Relaxed structures: MgAu2Bi

One point defect at a time was put into MgAu2Bi: Au-on-Mg antisite; Mg-on-Au antisite; Bi vacancy. The perfect cell has 32 atoms. Its lattice was held, and the atoms relaxed.

MgAu2Bi (P4/mmm), relaxed in PBEsol:
{"group": "P4/mmm", "cell": {"a": 3.422, "c": 6.942}, "sites": [["Au", "2h", 0.5, 0.5, 0.2057], ["Bi", "1b", 0, 0, 0.5], ["Mg", "1a", 0, 0, 0]]}

A neutral Au-on-Mg antisite in MgAu2Bi (P4/mmm), 32-atom cell, relaxed in r2SCAN:
{"group": "I4/mmm", "cell": {"a": 9.752, "c": 14.037}, "sites": [["Au", "2a", 0, 0, 0], ["Au", "16n", 0, 0.2484, 0.3995], ["Au", "16n", 0, 0.2591, 0.1028], ["Bi", "4d", 0, 0.5, 0.25], ["Bi", "4e", 0, 0, 0.2594], ["Bi", "8f", 0.25, 0.25, 0.25], ["Mg", "2b", 0, 0, 0.5], ["Mg", "4c", 0, 0.5, 0], ["Mg", "8h", 0.2472, 0.2472, 0]]}

A neutral Au-on-Mg antisite in MgAu2Bi (P4/mmm), 32-atom cell, relaxed in PBEsol:
{"group": "I4/mmm", "cell": {"a": 9.678, "c": 13.883}, "sites": [["Au", "2a", 0, 0, 0], ["Au", "16n", 0, 0.2489, 0.3978], ["Au", "16n", 0, 0.2565, 0.1042], ["Bi", "4d", 0, 0.5, 0.25], ["Bi", "4e", 0, 0, 0.2532], ["Bi", "8f", 0.25, 0.25, 0.25], ["Mg", "2b", 0, 0, 0.5], ["Mg", "4c", 0, 0.5, 0], ["Mg", "8h", 0.2477, 0.2477, 0]]}

A neutral Mg-on-Au antisite in MgAu2Bi (P4/mmm), 32-atom cell, relaxed in r2SCAN:
{"group": "I4mm", "cell": {"a": 9.752, "c": 14.037}, "sites": [["Au", "2a", 0, 0, 0.4006], ["Au", "2a", 0, 0, 0.6024], ["Au", "2a", 0, 0, 0.9143], ["Au", "4b", 0, 0.5, 0.1024], ["Au", "4b", 0, 0.5, 0.3965], ["Au", "8c", 0.2293, 0.2293, 0.1], ["Au", "8c", 0.2432, 0.2432, 0.3982], ["Bi", "8d", 0, 0.2449, 0.7464], ["Bi", "8d", 0, 0.2567, 0.2535], ["Mg", "2a", 0, 0, 0.1133], ["Mg", "8d", 0, 0.2505, 0.5047], ["Mg", "8d", 0, 0.2599, 0.99]]}

A neutral Mg-on-Au antisite in MgAu2Bi (P4/mmm), 32-atom cell, relaxed in PBEsol:
{"group": "I4mm", "cell": {"a": 9.678, "c": 13.883}, "sites": [["Au", "2a", 0, 0, 0.397], ["Au", "2a", 0, 0, 0.6023], ["Au", "2a", 0, 0, 0.9121], ["Au", "4b", 0, 0.5, 0.1038], ["Au", "4b", 0, 0.5, 0.3953], ["Au", "8c", 0.2362, 0.2362, 0.1018], ["Au", "8c", 0.2471, 0.2471, 0.3962], ["Bi", "8d", 0, 0.2456, 0.747], ["Bi", "8d", 0, 0.2566, 0.2537], ["Mg", "2a", 0, 0, 0.1142], ["Mg", "8d", 0, 0.2501, 0.5027], ["Mg", "8d", 0, 0.2596, 0.9926]]}

A neutral Bi vacancy in MgAu2Bi (P4/mmm), 32-atom cell, relaxed in r2SCAN:
{"group": "I4/mmm", "cell": {"a": 9.752, "c": 14.037}, "sites": [["Au", "16n", 0, 0.2403, 0.1511], ["Au", "16n", 0, 0.2532, 0.3552], ["Bi", "2b", 0, 0, 0.5], ["Bi", "4c", 0, 0.5, 0], ["Bi", "8h", 0.219, 0.219, 0], ["Mg", "4d", 0, 0.5, 0.25], ["Mg", "4e", 0, 0, 0.2587], ["Mg", "8f", 0.25, 0.25, 0.25]]}

A neutral Bi vacancy in MgAu2Bi (P4/mmm), 32-atom cell, relaxed in PBEsol:
{"group": "I4/mmm", "cell": {"a": 9.678, "c": 13.883}, "sites": [["Au", "16n", 0, 0.2455, 0.1493], ["Au", "16n", 0, 0.2508, 0.3568], ["Bi", "2b", 0, 0, 0.5], ["Bi", "4c", 0, 0.5, 0], ["Bi", "8h", 0.2254, 0.2254, 0], ["Mg", "4d", 0, 0.5, 0.25], ["Mg", "4e", 0, 0, 0.253], ["Mg", "8f", 0.25, 0.25, 0.25]]}
